Relaxed structures: Mn3PtN

One point defect at a time was put into Mn3PtN: Mn vacancy (site 1 of 2); Pt-on-Mn antisite (site 2 of 2); O interstitial. The perfect cell has 40 atoms. Its lattice was held, and the atoms relaxed.

Mn3PtN (P-4m2), spin-polarized, relaxed in r2SCAN:
{"group": "P-4m2", "cell": {"a": 3.992, "c": 3.927}, "sites": [["Mn", "1b", 0.5, 0.5, 0], ["Mn", "2g", 0, 0.5, 0.5138], ["N", "1c", 0.5, 0.5, 0.5], ["Pt", "1a", 0, 0, 0]]}

Mn3PtN (P-4m2), spin-polarized, relaxed in r2SCAN+rVV10:
{"group": "P-4m2", "cell": {"a": 3.972, "c": 3.907}, "sites": [["Mn", "1b", 0.5, 0.5, 0], ["Mn", "2g", 0, 0.5, 0.5141], ["N", "1c", 0.5, 0.5, 0.5], ["Pt", "1a", 0, 0, 0]]}

A neutral Mn vacancy (site 1 of 2) in Mn3PtN (P-4m2), 40-atom cell, spin-polarized, relaxed in r2SCAN:
{"group": "Imm2", "cell": {"a": 7.985, "b": 7.985, "c": 15.709}, "sites": [["Mn", "2a", 0, 0, 0.1277], ["Mn", "2a", 0, 0, 0.6305], ["Mn", "2a", 0, 0, 0.8781], ["Mn", "2b", 0, 0.5, 0.1343], ["Mn", "2b", 0, 0.5, 0.3797], ["Mn", "2b", 0, 0.5, 0.6223], ["Mn", "2b", 0, 0.5, 0.8786], ["Mn", "4d", 0, 0.2313, 0.4967], ["Mn", "4d", 0, 0.2336, 0.2531], ["Mn", "4d", 0, 0.25, 0.7497], ["Mn", "4d", 0, 0.2501, 0], ["Mn", "8e", 0.2464, 0.2388, 0.3713], ["Mn", "8e", 0.2499, 0.2507, 0.1215], ["N", "4d", 0, 0.2486, 0.6242], ["N", "4d", 0, 0.2495, 0.1269], ["N", "4d", 0, 0.2508, 0.8745], ["N", "4d", 0, 0.256, 0.3736], ["Pt", "4c", 0.2418, 0.5, 0.7452], ["Pt", "4c", 0.2439, 0.5, 0.0031], ["Pt", "4c", 0.2492, 0, 0.999], ["Pt", "4c", 0.2493, 0, 0.7517]]}

A neutral Mn vacancy (site 1 of 2) in Mn3PtN (P-4m2), 40-atom cell, spin-polarized, relaxed in PBEsol:
{"group": "Imm2", "cell": {"a": 7.696, "b": 7.696, "c": 15.231}, "sites": [["Mn", "2a", 0, 0, 0.1297], ["Mn", "2a", 0, 0, 0.3816], ["Mn", "2a", 0, 0, 0.6346], ["Mn", "2a", 0, 0, 0.8822], ["Mn", "2b", 0, 0.5, 0.1312], ["Mn", "2b", 0, 0.5, 0.382], ["Mn", "2b", 0, 0.5, 0.6326], ["Mn", "4d", 0, 0.2511, 0.5], ["Mn", "4d", 0, 0.2515, 0.2499], ["Mn", "4d", 0, 0.2564, 0.9976], ["Mn", "4d", 0, 0.2599, 0.7527], ["Mn", "8e", 0.2469, 0.2572, 0.8685], ["Mn", "8e", 0.2497, 0.2496, 0.6182], ["N", "4d", 0, 0.2497, 0.3751], ["N", "4d", 0, 0.2498, 0.6257], ["N", "4d", 0, 0.2502, 0.8742], ["N", "4d", 0, 0.2505, 0.1243], ["Pt", "4c", 0.2461, 0, 0.2478], ["Pt", "4c", 0.2478, 0, 0.5006], ["Pt", "4c", 0.2492, 0, 0.9997], ["Pt", "4c", 0.2493, 0.5, 0.2512]]}

A neutral Mn vacancy (site 1 of 2) in Mn3PtN (P-4m2), 40-atom cell, spin-polarized, relaxed in r2SCAN+rVV10:
{"group": "Imm2", "cell": {"a": 7.943, "b": 7.943, "c": 15.627}, "sites": [["Mn", "2a", 0, 0, 0.1224], ["Mn", "2a", 0, 0, 0.3786], ["Mn", "2a", 0, 0, 0.634], ["Mn", "2a", 0, 0, 0.8797], ["Mn", "2b", 0, 0.5, 0.1305], ["Mn", "2b", 0, 0.5, 0.3783], ["Mn", "2b", 0, 0.5, 0.6278], ["Mn", "4d", 0, 0.2499, 0.5001], ["Mn", "4d", 0, 0.25, 0.2498], ["Mn", "4d", 0, 0.2656, 0.753], ["Mn", "4d", 0, 0.2678, 0.9968], ["Mn", "8e", 0.2464, 0.2613, 0.8712], ["Mn", "8e", 0.2499, 0.2494, 0.6214], ["N", "4d", 0, 0.2454, 0.8737], ["N", "4d", 0, 0.2494, 0.3747], ["N", "4d", 0, 0.2505, 0.6268], ["N", "4d", 0, 0.2513, 0.1244], ["Pt", "4c", 0.2423, 0, 0.2454], ["Pt", "4c", 0.2443, 0, 0.5029], ["Pt", "4c", 0.2492, 0.5, 0.4989], ["Pt", "4c", 0.2496, 0.5, 0.2517]]}

A neutral Pt-on-Mn antisite (site 2 of 2) in Mn3PtN (P-4m2), 40-atom cell, spin-polarized, relaxed in r2SCAN:
{"group": "I-4m2", "cell": {"a": 7.985, "c": 15.709}, "sites": [["Mn", "2b", 0, 0, 0.5], ["Mn", "2c", 0, 0.5, 0.25], ["Mn", "2d", 0, 0.5, 0.75], ["Mn", "4e", 0, 0, 0.2527], ["Mn", "4f", 0, 0.5, 0.5002], ["Mn", "8i", 0, 0.2489, 0.8727], ["Mn", "8i", 0, 0.2498, 0.1223], ["Mn", "8i", 0, 0.25, 0.3721], ["Mn", "8i", 0, 0.2506, 0.6215], ["N", "4e", 0, 0, 0.1302], ["N", "4e", 0, 0, 0.3768], ["N", "4f", 0, 0.5, 0.1242], ["N", "4f", 0, 0.5, 0.6245], ["Pt", "2a", 0, 0, 0], ["Pt", "8g", 0.245, 0.245, 0.5], ["Pt", "8h", 0.2496, 0.2504, 0.75]]}

A neutral Pt-on-Mn antisite (site 2 of 2) in Mn3PtN (P-4m2), 40-atom cell, spin-polarized, relaxed in PBEsol:
{"group": "I-4m2", "cell": {"a": 7.696, "c": 15.231}, "sites": [["Mn", "2a", 0, 0, 0], ["Mn", "2c", 0, 0.5, 0.25], ["Mn", "2d", 0, 0.5, 0.75], ["Mn", "4e", 0, 0, 0.2461], ["Mn", "4f", 0, 0.5, 0.0001], ["Mn", "8i", 0, 0.2493, 0.3685], ["Mn", "8i", 0, 0.25, 0.8683], ["Mn", "8i", 0, 0.2507, 0.1188], ["Mn", "8i", 0, 0.2511, 0.6213], ["N", "4e", 0, 0, 0.1231], ["N", "4e", 0, 0, 0.3677], ["N", "4f", 0, 0.5, 0.1247], ["N", "4f", 0, 0.5, 0.625], ["Pt", "2b", 0, 0, 0.5], ["Pt", "8g", 0.2445, 0.2445, 0], ["Pt", "8h", 0.2496, 0.2504, 0.25]]}

A neutral Pt-on-Mn antisite (site 2 of 2) in Mn3PtN (P-4m2), 40-atom cell, spin-polarized, relaxed in r2SCAN+rVV10:
{"group": "I-4m2", "cell": {"a": 7.943, "c": 15.627}, "sites": [["Mn", "2a", 0, 0, 0], ["Mn", "2c", 0, 0.5, 0.25], ["Mn", "2d", 0, 0.5, 0.75], ["Mn", "4e", 0, 0, 0.2472], ["Mn", "4f", 0, 0.5, 0.0001], ["Mn", "8i", 0, 0.249, 0.3726], ["Mn", "8i", 0, 0.2498, 0.6223], ["Mn", "8i", 0, 0.25, 0.8719], ["Mn", "8i", 0, 0.2507, 0.1215], ["N", "4e", 0, 0, 0.1233], ["N", "4e", 0, 0, 0.3695], ["N", "4f", 0, 0.5, 0.1245], ["N", "4f", 0, 0.5, 0.6242], ["Pt", "2b", 0, 0, 0.5], ["Pt", "8g", 0.2451, 0.2451, 0], ["Pt", "8h", 0.2495, 0.2505, 0.25]]}

A neutral O interstitial in Mn3PtN (P-4m2), 40-atom cell, spin-polarized, relaxed in r2SCAN:
41
Lattice="0 7.985 0 -7.985 0 0 -3.9925 3.9925 7.8546" pbc="T T T"
Mn -1.996 1.979 0.021
Pt -3.986 3.979 0.011
Pt -0.006 3.979 0.013
Mn -1.996 5.979 0.021
Pt -3.981 7.971 0.012
Pt -0.011 7.971 0.017
Mn -5.981 7.971 1.84
N -5.988 1.999 1.946
Mn -5.99 3.979 1.853
Mn -1.995 3.979 1.922
N -5.988 5.958 1.946
Mn -2.002 7.971 1.914
Mn -7.989 1.998 2.008
Mn -3.988 2.002 2.006
N -1.997 1.988 1.969
Mn -7.989 5.96 2.008
Mn -3.988 5.955 2.006
N -1.997 5.97 1.969
Mn -5.984 2.104 3.937
Pt -8.004 3.979 3.938
Pt -3.97 3.979 3.938
Mn -5.984 5.854 3.937
Mn -9.985 5.994 3.941
Pt -8.214 7.971 3.912
O -6.011 7.971 3.895
Pt -3.778 7.971 3.916
Mn -9.985 9.949 3.941
Mn -9.98 3.979 5.825
Mn -5.989 3.979 5.88
N -5.988 5.946 5.933
N -9.982 5.961 5.906
Mn -9.986 7.971 5.899
Mn -5.98 7.971 5.944
N -9.982 9.982 5.906
N -5.988 9.997 5.933
Mn -7.991 5.949 5.972
Mn -3.986 5.946 5.974
Mn -7.991 9.994 5.972
Mn -3.986 9.997 5.974
Mn -9.981 5.96 7.853
Mn -9.981 9.983 7.853

A neutral O interstitial in Mn3PtN (P-4m2), 40-atom cell, spin-polarized, relaxed in PBEsol:
41
Lattice="0 7.696 0 -7.696 0 0 -3.848 3.848 7.6153" pbc="T T T"
Mn -5.772 1.903 0.007
Mn -1.924 1.914 0.012
Pt -7.697 3.835 0.007
Pt -3.847 3.835 0.007
Mn -5.772 5.767 0.007
Mn -1.924 5.756 0.012
Pt -3.842 7.683 0.009
Pt -0.007 7.683 0.009
Mn -5.772 7.683 1.731
Mn -5.772 3.835 1.767
Mn -1.924 3.835 1.788
Mn -1.925 7.683 1.783
N -5.773 1.92 1.902
N -1.925 1.914 1.908
N -5.773 5.75 1.902
N -1.925 5.756 1.908
Mn -7.703 1.93 1.993
Mn -3.842 1.93 1.993
Mn -7.703 5.739 1.993
Mn -3.842 5.74 1.993
O -5.773 7.683 3.716
Mn -9.621 1.963 3.817
Mn -5.772 1.997 3.818
Pt -7.701 3.835 3.821
Pt -3.844 3.835 3.821
Mn -9.621 5.706 3.817
Mn -5.772 5.672 3.818
Pt -7.933 7.683 3.824
Pt -3.611 7.683 3.825
Mn -9.621 3.835 5.623
Mn -5.772 3.835 5.641
N -9.62 5.749 5.724
N -5.772 5.74 5.735
Mn -9.62 7.683 5.716
Mn -5.772 7.683 5.731
N -9.62 9.617 5.724
N -5.772 9.626 5.735
Mn -7.702 5.74 5.84
Mn -3.843 5.74 5.84
Mn -7.702 9.626 5.84
Mn -3.843 9.626 5.84

A neutral O interstitial in Mn3PtN (P-4m2), 40-atom cell, spin-polarized, relaxed in r2SCAN+rVV10:
41
Lattice="0 7.9432 0 -7.9432 0 0 -3.9716 3.9716 7.8134" pbc="T T T"
Mn -5.957 1.959 0
Mn -1.986 1.968 0.02
Pt -7.948 3.958 0.012
Pt -3.966 3.958 0.011
Mn -1.986 5.948 0.02
Mn -5.957 5.957 0
Pt -3.959 7.93 0.01
Pt -0.011 7.93 0.014
Mn -5.958 3.958 1.844
Mn -5.951 7.93 1.823
N -5.957 1.986 1.939
Mn -1.984 3.958 1.908
N -5.957 5.93 1.939
Mn -1.99 7.93 1.899
Mn -7.947 1.987 2
Mn -3.967 1.991 1.999
N -1.986 1.976 1.958
Mn -7.947 5.93 2
Mn -3.967 5.926 1.999
N -1.986 5.94 1.958
Mn -5.954 2.091 3.916
Pt -7.962 3.958 3.917
Pt -3.951 3.958 3.917
Mn -5.954 5.825 3.916
Mn -9.932 5.956 3.92
Pt -8.17 7.93 3.898
O -5.974 7.93 3.87
Pt -3.756 7.93 3.899
Mn -9.932 9.903 3.92
Mn -9.928 3.958 5.797
Mn -5.958 3.958 5.845
N -9.929 5.931 5.876
Mn -7.949 5.92 5.941
N -5.958 5.917 5.899
Mn -3.966 5.917 5.944
Mn -9.933 7.93 5.87
Mn -5.952 7.93 5.913
N -9.929 9.928 5.876
Mn -7.949 9.939 5.941
N -5.958 9.942 5.899
Mn -3.966 9.942 5.944
